Relaxed structures: AcFBrI

Sheets with different numbers of (0001) layers were taken from layered AcFBrI, stacked as in the bulk. Indices refer to the conventional cell of the ordered crystal (R3m). Each sheet stands free in vacuum, and its atoms and in-plane lattice relaxed.

AcFBrI (R3m), relaxed in rVV10:
{"group": "R3m", "cell": {"a": 4.433, "c": 22.156}, "sites": [["Ac", "3a", 0, 0, 0.9996], ["Br", "3a", 0, 0, 0.5769], ["F", "3a", 0, 0, 0.3327], ["I", "3a", 0, 0, 0.7708]]}

AcFBrI (R3m), relaxed in r2SCAN+D3(BJ)+SOC:
{"group": "R3m", "cell": {"a": 4.398, "c": 22.532}, "sites": [["Ac", "3a", 0, 0, 0.9997], ["Br", "3a", 0, 0, 0.5795], ["F", "3a", 0, 0, 0.3327], ["I", "3a", 0, 0, 0.7681]]}

A sheet of AcFBrI (R3m), 1 layer, relaxed in r2SCAN+D3(BJ):
4
Lattice="4.4018 0 0 -2.2009 3.8121 0 0 0 17.2975" pbc="T T F"
I 0 0 6.519
Ac 2.201 1.271 8.813
F 0 2.541 8.825
Br 0 0 10.781

A sheet of AcFBrI (R3m), 1 layer, relaxed in rVV10:
4
Lattice="4.4279 0 0 -2.214 3.8347 0 0 0 17.2975" pbc="T T F"
I 0 0 6.493
Ac 2.214 1.278 8.814
F 0 2.556 8.823
Br 0 0 10.808

A sheet of AcFBrI (R3m), 1 layer, relaxed in r2SCAN+D3(BJ)+SOC:
4
Lattice="4.3987 0 0 -2.1993 3.8094 0 0 0 17.2975" pbc="T T F"
I 0 0 6.518
Ac 2.199 1.27 8.813
F 0 2.54 8.825
Br 0 0 10.781

A sheet of AcFBrI (R3m), 2 layers, relaxed in r2SCAN+D3(BJ):
8
Lattice="4.4009 0 0 -2.2004 3.8113 0 0 0 24.6833" pbc="T T F"
I 0 0 6.45
Ac 2.2 1.27 8.744
F 0 2.541 8.757
Br 0 0 10.705
I 2.2 1.27 13.979
F 0 0 16.279
Ac 0 2.541 16.269
Br 2.2 1.27 18.236

A sheet of AcFBrI (R3m), 2 layers, relaxed in rVV10:
8
Lattice="4.4295 0 0 -2.2148 3.8361 0 0 0 24.6833" pbc="T T F"
I 0 0 6.485
Ac 2.215 1.279 8.804
F 0 2.557 8.816
Br 0 0 10.791
I 2.215 1.279 13.893
F 0 0 16.217
Ac 0 2.557 16.21
Br 2.215 1.279 18.202

A sheet of AcFBrI (R3m), 2 layers, relaxed in r2SCAN+D3(BJ)+SOC:
8
Lattice="4.3981 0 0 -2.199 3.8089 0 0 0 24.6833" pbc="T T F"
I 0 0 6.447
Ac 2.199 1.27 8.741
F 0 2.539 8.754
Br 0 0 10.703
I 2.199 1.27 13.98
F 0 0 16.282
Ac 0 2.539 16.271
Br 2.199 1.27 18.239

A sheet of AcFBrI (R3m), 3 layers, relaxed in r2SCAN+D3(BJ):
12
Lattice="4.4012 0 0 -2.2006 3.8115 0 0 0 32.0691" pbc="T T F"
I 0 0 6.423
Ac 2.201 1.271 8.715
F 0 2.541 8.729
Br 0 0 10.674
I 2.201 1.271 13.913
F 0 0 16.211
Ac 0 2.541 16.199
Br 2.201 1.271 18.157
I 0 2.541 21.396
Ac 0 0 23.683
F 2.201 1.271 23.693
Br 0 2.541 25.65

A sheet of AcFBrI (R3m), 3 layers, relaxed in rVV10:
12
Lattice="4.4304 0 0 -2.2152 3.8368 0 0 0 32.0691" pbc="T T F"
I 0 0 6.483
Ac 2.215 1.279 8.801
F 0 2.558 8.813
Br 0 0 10.788
I 2.215 1.279 13.885
F 0 0 16.209
Ac 0 2.558 16.2
Br 2.215 1.279 18.186
I 0 2.558 21.283
Ac 0 0 23.599
F 2.215 1.279 23.606
Br 0 2.558 25.591

A sheet of AcFBrI (R3m), 3 layers, relaxed in r2SCAN+D3(BJ)+SOC:
12
Lattice="4.3973 0 0 -2.1986 3.8081 0 0 0 32.0691" pbc="T T F"
I 0 0 6.392
Ac 2.199 1.269 8.687
F 0 2.539 8.7
Br 0 0 10.648
I 2.199 1.269 13.91
F 0 0 16.211
Ac 0 2.539 16.199
Br 2.199 1.269 18.16
I 0 2.539 21.421
Ac 0 0 23.712
F 2.199 1.269 23.723
Br 0 2.539 25.68
